Relaxed structures: TaNbO5

One point defect at a time was put into TaNbO5: O vacancy (site 3 of 4); Ta-on-Nb antisite. The perfect cell has 28 atoms. Its lattice was held, and the atoms relaxed.

A neutral Ta-on-Nb antisite in TaNbO5 (P21/m), 28-atom cell, relaxed in PBE (VASP):
28
Lattice="-2.0608 0 -6.578 7.7413 0 -0.0034 0 -7.7535 0" pbc="T T T"
O 0.874 -5.815 -5.724
O 4.741 -5.815 -5.732
O 0.797 -1.938 -5.695
O 4.674 -1.938 -5.746
O -1.145 -7.739 -5.256
O -1.145 -3.891 -5.256
Ta 2.73 -1.938 -5.257
O 2.738 -7.74 -5.234
O 2.738 -3.89 -5.234
Ta -1.126 -1.938 -5.221
Nb -1.001 -5.815 -5.148
Nb 2.871 -5.815 -5.149
O -0.918 -5.815 -3.276
O 2.958 -5.815 -3.267
O 2.764 -1.938 -3.315
O 6.616 -1.938 -3.309
O 6.795 -3.874 -1.361
Nb 2.82 -1.938 -1.436
Ta 6.704 -1.938 -1.393
O 6.795 -0.003 -1.361
Ta 2.948 -5.815 -1.324
Ta 6.818 -5.815 -1.327
O 2.932 -3.86 -1.334
O 2.932 -0.016 -1.334
O 1.008 -5.815 -0.875
O 4.874 -5.815 -0.865
O 0.936 -1.938 -0.866
O 4.8 -1.938 -0.847
